Relaxed structures: Cu2Ge

Films of Cu2Ge were cut with (001) or (100) faces. Each has the bulk's composition, and bare surfaces. The in-plane lattice was held at the bulk's, and all atoms relaxed.

Cu2Ge (P4/nmm), relaxed in PBEsol (GPAW):
{"group": "P4/nmm", "origin": 2, "cell": {"a": 3.68, "c": 5.968}, "sites": [["Cu", "2a", 0.25, 0.75, 0], ["Cu", "2c", 0.25, 0.25, 0.7049], ["Ge", "2c", 0.25, 0.25, 0.3012]]}

Cu2Ge (P4/nmm), relaxed in r2SCAN+SOC (our DFT code):
{"group": "P4/nmm", "origin": 2, "cell": {"a": 3.697, "c": 5.951}, "sites": [["Cu", "2a", 0.25, 0.75, 0], ["Cu", "2c", 0.25, 0.25, 0.703], ["Ge", "2c", 0.25, 0.25, 0.2967]]}

The (001) surface of Cu2Ge (P4/nmm), 11.9 Å film, relaxed in r2SCAN (our DFT code):
12
Lattice="3.6979 0 0 0 3.6979 0 0 0 22.5253" pbc="T T F"
Ge 1.849 0 6.459
Cu 0 1.849 6.554
Cu 0 0 8.285
Cu 1.849 1.849 8.285
Cu 1.849 0 9.997
Ge 0 1.849 10.111
Ge 1.849 0 12.414
Cu 0 1.849 12.529
Cu 0 0 14.24
Cu 1.849 1.849 14.24
Cu 1.849 0 15.972
Ge 0 1.849 16.066

The (001) surface of Cu2Ge (P4/nmm), 11.9 Å film, relaxed in PBEsol (GPAW):
12
Lattice="3.6805 0 0 0 3.6805 0 0 0 22.5253" pbc="T T F"
Ge 1.84 0 6.41
Cu 0 1.84 6.518
Cu 0 0 8.267
Cu 1.84 1.84 8.267
Cu 1.84 0 9.983
Ge 0 1.84 10.129
Ge 1.84 0 12.396
Cu 0 1.84 12.542
Cu 0 0 14.258
Cu 1.84 1.84 14.258
Cu 1.84 0 16.007
Ge 0 1.84 16.115

The (001) surface of Cu2Ge (P4/nmm), 11.9 Å film, relaxed in r2SCAN+SOC (our DFT code):
12
Lattice="3.6974 0 0 0 3.6974 0 0 0 22.5253" pbc="T T F"
Ge 1.849 0 6.459
Cu 0 1.849 6.553
Cu 0 0 8.285
Cu 1.849 1.849 8.285
Cu 1.849 0 9.997
Ge 0 1.849 10.111
Ge 1.849 0 12.415
Cu 0 1.849 12.528
Cu 0 0 14.24
Cu 1.849 1.849 14.24
Cu 1.849 0 15.972
Ge 0 1.849 16.067

The (100) surface of Cu2Ge (P4/nmm), 9.2 Å film, relaxed in r2SCAN (our DFT code):
15
Lattice="3.6979 0 0 0 5.9499 0 0 0 20.3414" pbc="T T F"
Ge 0 1.71 6.444
Cu 1.849 0.055 6.583
Cu 0 4.123 6.663
Cu 0 0.028 8.348
Ge 1.849 4.198 8.311
Cu 1.849 1.807 8.365
Ge 0 1.769 10.171
Cu 0 4.187 10.171
Cu 1.849 5.941 10.171
Cu 0 0.028 11.994
Cu 1.849 1.807 11.976
Ge 1.849 4.198 12.031
Cu 0 4.123 13.678
Cu 1.849 0.055 13.758
Ge 0 1.71 13.898

The (100) surface of Cu2Ge (P4/nmm), 9.2 Å film, relaxed in PBEsol (GPAW):
15
Lattice="3.6805 0 0 0 5.9665 0 0 0 20.3414" pbc="T T F"
Ge 0 1.747 6.493
Cu 1.84 0.053 6.585
Cu 0 4.175 6.626
Ge 1.84 4.176 8.302
Cu 0 0.014 8.364
Cu 1.84 1.789 8.382
Ge 0 1.791 10.171
Cu 0 4.197 10.171
Cu 1.84 5.941 10.171
Cu 0 0.014 11.978
Cu 1.84 1.789 11.959
Ge 1.84 4.176 12.039
Cu 0 4.175 13.715
Cu 1.84 0.053 13.756
Ge 0 1.747 13.848

The (100) surface of Cu2Ge (P4/nmm), 9.2 Å film, relaxed in r2SCAN+SOC (our DFT code):
15
Lattice="3.6974 0 0 0 5.9503 0 0 0 20.3414" pbc="T T F"
Ge 0 1.71 6.443
Cu 1.849 0.055 6.583
Cu 0 4.123 6.663
Cu 0 0.028 8.348
Ge 1.849 4.199 8.311
Cu 1.849 1.807 8.365
Ge 0 1.769 10.171
Cu 0 4.187 10.171
Cu 1.849 5.942 10.171
Cu 0 0.028 11.994
Cu 1.849 1.807 11.977
Ge 1.849 4.199 12.031
Cu 0 4.123 13.678
Cu 1.849 0.055 13.759
Ge 0 1.71 13.898
